Relaxed structures: AgCd2GaTe4

In AgCd2GaTe4, a fraction x of the Cd atoms was replaced by Zn. Every composition used one cell of 8 atoms with 2 of these sites, and the atoms and the lattice relaxed.

AgCd2GaTe4 (Pm), relaxed in PBEsol (GPAW):
{"group": "Pm", "cell": {"a": 7.359, "b": 4.471, "c": 7.813, "beta": 90.18}, "sites": [["Ag", "1a", 0.0061, 0, 0.9956], ["Cd", "1b", 0.5263, 0.5, 0.1517], ["Cd", "1b", 0.9861, 0.5, 0.4932], ["Ga", "1a", 0.509, 0, 0.6679], ["Te", "1a", 0.3762, 0, 0.9811], ["Te", "1a", 0.8663, 0, 0.6734], ["Te", "1b", 0.3832, 0.5, 0.5024], ["Te", "1b", 0.8972, 0.5, 0.1561]]}

AgCd2GaTe4 (Pm), relaxed in LDA+U (VASP):
{"group": "Pm", "cell": {"a": 7.299, "b": 4.437, "c": 7.74, "beta": 90.15}, "sites": [["Ag", "1a", 0.0062, 0, 0.9945], ["Cd", "1b", 0.5252, 0.5, 0.153], ["Cd", "1b", 0.9877, 0.5, 0.4928], ["Ga", "1a", 0.509, 0, 0.6684], ["Te", "1a", 0.3755, 0, 0.9816], ["Te", "1a", 0.8662, 0, 0.673], ["Te", "1b", 0.3834, 0.5, 0.5033], ["Te", "1b", 0.8972, 0.5, 0.1548]]}

AgCd2GaTe4 (Pm), relaxed in vdW-DF2 (VASP):
{"group": "Pm", "cell": {"a": 7.793, "b": 4.698, "c": 8.243, "beta": 90.28}, "sites": [["Ag", "1a", 0.0089, 0, 0.9987], ["Cd", "1b", 0.5289, 0.5, 0.1499], ["Cd", "1b", 0.9828, 0.5, 0.4937], ["Ga", "1a", 0.5092, 0, 0.6666], ["Te", "1a", 0.3796, 0, 0.9777], ["Te", "1a", 0.8627, 0, 0.6742], ["Te", "1b", 0.3822, 0.5, 0.5018], ["Te", "1b", 0.8961, 0.5, 0.1588]]}

AgCd2GaTe4 (Pm), relaxed in HSE06 (VASP):
{"group": "Pm", "cell": {"a": 7.468, "b": 4.512, "c": 7.953, "beta": 90.28}, "sites": [["Ag", "1a", 0.0061, 0, 0.9975], ["Cd", "1b", 0.5283, 0.5, 0.1482], ["Cd", "1b", 0.9831, 0.5, 0.494], ["Ga", "1a", 0.5105, 0, 0.6682], ["Te", "1a", 0.3787, 0, 0.9752], ["Te", "1a", 0.8625, 0, 0.6741], ["Te", "1b", 0.3848, 0.5, 0.5043], ["Te", "1b", 0.8964, 0.5, 0.16]]}

AgZnCdGaTe4 (Pm), relaxed in LDA+U (VASP):
{"group": "Pm", "cell": {"a": 7.149, "b": 4.35, "c": 7.598, "beta": 90.11}, "sites": [["Ag", "1a", 0.999, 0, 0.9882], ["Cd", "1b", 0.5287, 0.5, 0.1605], ["Ga", "1a", 0.512, 0, 0.666], ["Te", "1a", 0.3772, 0, 0.9815], ["Te", "1a", 0.8778, 0, 0.6543], ["Te", "1b", 0.3649, 0.5, 0.5051], ["Te", "1b", 0.9065, 0.5, 0.1723], ["Zn", "1b", 0.9844, 0.5, 0.4934]]}

AgZnCdGaTe4 (Pm), relaxed in vdW-DF2 (VASP):
{"group": "Pm", "cell": {"a": 7.657, "b": 4.609, "c": 8.128, "beta": 90.31}, "sites": [["Ag", "1a", 0.0031, 0, 0.9933], ["Cd", "1b", 0.5317, 0.5, 0.1569], ["Ga", "1a", 0.5112, 0, 0.664], ["Te", "1a", 0.3823, 0, 0.9772], ["Te", "1a", 0.8735, 0, 0.6595], ["Te", "1b", 0.3684, 0.5, 0.5028], ["Te", "1b", 0.9041, 0.5, 0.1746], ["Zn", "1b", 0.9762, 0.5, 0.4932]]}

AgZnCdGaTe4 (Pm), relaxed in r2SCAN (GPAW):
{"group": "Pm", "cell": {"a": 7.295, "b": 4.413, "c": 7.794, "beta": 90.19}, "sites": [["Ag", "1a", 0.9999, 0, 0.9907], ["Cd", "1b", 0.5308, 0.5, 0.1566], ["Ga", "1a", 0.5121, 0, 0.6652], ["Te", "1a", 0.3808, 0, 0.9758], ["Te", "1a", 0.8735, 0, 0.6579], ["Te", "1b", 0.3682, 0.5, 0.5046], ["Te", "1b", 0.9051, 0.5, 0.176], ["Zn", "1b", 0.9801, 0.5, 0.4946]]}

AgZnCdGaTe4 (Pm), relaxed in HSE12 (VASP):
{"group": "Pm", "cell": {"a": 7.315, "b": 4.419, "c": 7.813, "beta": 90.41}, "sites": [["Ag", "1a", 0.0004, 0, 0.9951], ["Cd", "1b", 0.5342, 0.5, 0.1512], ["Ga", "1a", 0.5137, 0, 0.6653], ["Te", "1a", 0.3807, 0, 0.9719], ["Te", "1a", 0.871, 0, 0.6619], ["Te", "1b", 0.3705, 0.5, 0.5032], ["Te", "1b", 0.9057, 0.5, 0.177], ["Zn", "1b", 0.9742, 0.5, 0.4957]]}

AgZnCdGaTe4 (Pm), relaxed in HSE06 (VASP):
{"group": "Pm", "cell": {"a": 7.328, "b": 4.432, "c": 7.819, "beta": 90.38}, "sites": [["Ag", "1a", 0, 0, 0.9956], ["Cd", "1b", 0.5341, 0.5, 0.1512], ["Ga", "1a", 0.514, 0, 0.6652], ["Te", "1a", 0.3801, 0, 0.9723], ["Te", "1a", 0.8718, 0, 0.6621], ["Te", "1b", 0.3702, 0.5, 0.5029], ["Te", "1b", 0.9059, 0.5, 0.1766], ["Zn", "1b", 0.9743, 0.5, 0.4956]]}

AgZn2GaTe4 (Pm), relaxed in LDA+U (VASP):
{"group": "Pm", "cell": {"a": 7.047, "b": 4.278, "c": 7.423, "beta": 90.13}, "sites": [["Ag", "1a", 0.0111, 0, 0.9955], ["Ga", "1a", 0.5114, 0, 0.6653], ["Te", "1a", 0.3907, 0, 0.9991], ["Te", "1a", 0.8818, 0, 0.6564], ["Te", "1b", 0.3683, 0.5, 0.4907], ["Te", "1b", 0.8794, 0.5, 0.1678], ["Zn", "1b", 0.5234, 0.5, 0.1582], ["Zn", "1b", 0.9844, 0.5, 0.4885]]}

AgZn2GaTe4 (Pm), relaxed in r2SCAN (GPAW):
{"group": "Pm", "cell": {"a": 7.211, "b": 4.35, "c": 7.602, "beta": 90.34}, "sites": [["Ag", "1a", 0.0128, 0, 0.9976], ["Ga", "1a", 0.5124, 0, 0.6651], ["Te", "1a", 0.3923, 0, 0.9924], ["Te", "1a", 0.8766, 0, 0.6597], ["Te", "1b", 0.3695, 0.5, 0.4928], ["Te", "1b", 0.8809, 0.5, 0.1699], ["Zn", "1b", 0.5277, 0.5, 0.1542], ["Zn", "1b", 0.9783, 0.5, 0.4897]]}

AgZn2GaTe4 (Pm), relaxed in HSE06 (VASP):
{"group": "Pm", "cell": {"a": 7.242, "b": 4.366, "c": 7.662, "beta": 90.28}, "sites": [["Ag", "1a", 0.0119, 0, 0.9974], ["Ga", "1a", 0.511, 0, 0.6652], ["Te", "1a", 0.3921, 0, 0.9914], ["Te", "1a", 0.875, 0, 0.6606], ["Te", "1b", 0.372, 0.5, 0.4937], ["Te", "1b", 0.8822, 0.5, 0.1697], ["Zn", "1b", 0.5281, 0.5, 0.1535], ["Zn", "1b", 0.978, 0.5, 0.4901]]}
